Trigonal CaRuFeO6 from first principles

CaRuFeO6 was modelled from SrRuFeO6 (P312) by replacing Sr by Ca.

How was it computed?
Structure relaxed by r2SCAN in our DFT code. Relaxed separately: the hybrid HSE06 (our DFT code) and the machine-learned potential MACE-MPA-0.

Computing times, on virtual CPUs of a shared AMD EPYC server
Method | k-points | One run
r2SCAN (our DFT code) | 7×7×6 | 75 s on 1 CPU
MN15-L (VASP) | 7×7×6 | not given
SCAN (VASP) | 7×7×6 | not given
N12-SX (VASP) | 4×4×3 | not given
HSE06 (our DFT code) | 3×3×3 | 57 s on 1 CPU
HSE06 (VASP) | 4×4×3 | not given
MACE-MPA-0 | n/a | under 1 s on 1 CPU
PBEsol+DMFT (w2dynamics) | 8×8×6 | not given
One run is the wall time to compute the 9-atom cell from scratch, at fixed geometry with those k-points, plus any analysis of its bands, orbitals and charges, which differs between methods. Semilocal runs correct the energies, forces and stresses of HSE06 (our DFT code) for a coarse k-mesh, and a single run's time leaves them out. DMFT's k-points and times are for primitive cells, which can have fewer atoms, and one run covers its bands and all the iterations of its loop.

The HSE06 k-mesh is coarse, which can put its gap about 0.05 eV off. Bulk CaRuFeO6 was computed with parallel spins. At its relaxed geometry under PBEsol, the lower of two antiparallel starts ends within 15 meV per magnetic atom, so the true order is left open. That test may not hold for r2SCAN, which finds much larger moments.

Where are the atoms?
The crystal is trigonal (P312). Its primitive cell in JSON:
{"lattice_angstrom": [[4.9785, 0.0, 0.0], [-2.4892, 4.3115, 0.0], [0.0, 0.0, 5.0544]], "species": ["O", "O", "O", "O", "O", "O", "Fe", "Ca", "Ru"], "fractional": [[0.3598, 0.9861, 0.7058], [0.0139, 0.3738, 0.7058], [0.6262, 0.6402, 0.7058], [0.0139, 0.6402, 0.2942], [0.6262, 0.9861, 0.2942], [0.3598, 0.3738, 0.2942], [0.3333, 0.6667, 0.5], [0.0, 0.0, 0.0], [0.6667, 0.3333, 0.5]]}

What does the calculation predict?
Method | Band gap (eV) | Formation energy (eV/atom) | Spin moment per atom (μB) | Volume per atom (Å³)
r2SCAN | 0.36 | −1.683 | 0.67 | 12.05
HSE06 | 1.78 | −1.449 | 0.67 | 12.03
MACE-MPA-0 | n/a | n/a | n/a | 13.09

In r2SCAN the valence edge is mainly O p and Ru d; the conduction edge is mainly Fe d and Ru d. Local-orbital WC in the program SIESTA disagrees on the spin moment per atom, giving 0.45 μB. Dynamical mean-field theory (PBEsol+DMFT in w2dynamics; U = 7.2 eV and J = 0.82 eV on Fe d; U = 4.8 eV and J = 0.62 eV on Ru d; a static U of 8 eV on O p) describes the paramagnet at 600 K. Such results depend on U and J, and a gap is typically 0.6 eV off. The paramagnet is an insulator, whose states are 49% Fe and Ru d just below the gap and 69% just above. It has a gap of about 0.7 eV and unscreened d moments of up to 2.9 μB.

What is known of its stability?
At 0 K, r2SCAN finds no imaginary vibration at the zone centre.